Relaxed structures: Fe3Ni2

Biaxial strain was applied to Fe3Ni2 in the (001) plane. Positive strain is tensile. Indices refer to the conventional cell of the ordered crystal (Fmmm). On the tetragonal axes of the simpler crystal in which Fe and Ni aren't told apart, (001) is of the type {110}. The atoms and the rest of the lattice relaxed, so that the only stress is the imposed one.

Fe3Ni2 (Fmmm), -0.5% biaxial strain in the (001) plane, spin-polarized, relaxed in PBEsol (VASP):
{"group": "Fmmm", "cell": {"a": 3.028, "b": 3.739, "c": 18.992}, "sites": [["Fe", "4a", 0, 0, 0], ["Fe", "8i", 0, 0, 0.3969], ["Ni", "8i", 0, 0, 0.2011]]}

Fe3Ni2 (Fmmm), +0.5% biaxial strain in the (001) plane, spin-polarized, relaxed in PBEsol (VASP):
{"group": "Fmmm", "cell": {"a": 3.059, "b": 3.776, "c": 18.823}, "sites": [["Fe", "4a", 0, 0, 0], ["Fe", "8i", 0, 0, 0.3969], ["Ni", "8i", 0, 0, 0.2012]]}

Fe3Ni2 (Fmmm), +1% biaxial strain in the (001) plane, spin-polarized, relaxed in PBEsol (VASP):
{"group": "Fmmm", "cell": {"a": 3.074, "b": 3.795, "c": 18.734}, "sites": [["Fe", "4a", 0, 0, 0], ["Fe", "8i", 0, 0, 0.3969], ["Ni", "8i", 0, 0, 0.2012]]}

Fe3Ni2 (Fmmm), +1% biaxial strain in the (001) plane, other dimensions held, spin-polarized, relaxed in PBEsol (VASP):
{"group": "Fmmm", "cell": {"a": 3.074, "b": 3.795, "c": 18.907}, "sites": [["Fe", "4a", 0, 0, 0], ["Fe", "8i", 0, 0, 0.3969], ["Ni", "8i", 0, 0, 0.2012]]}
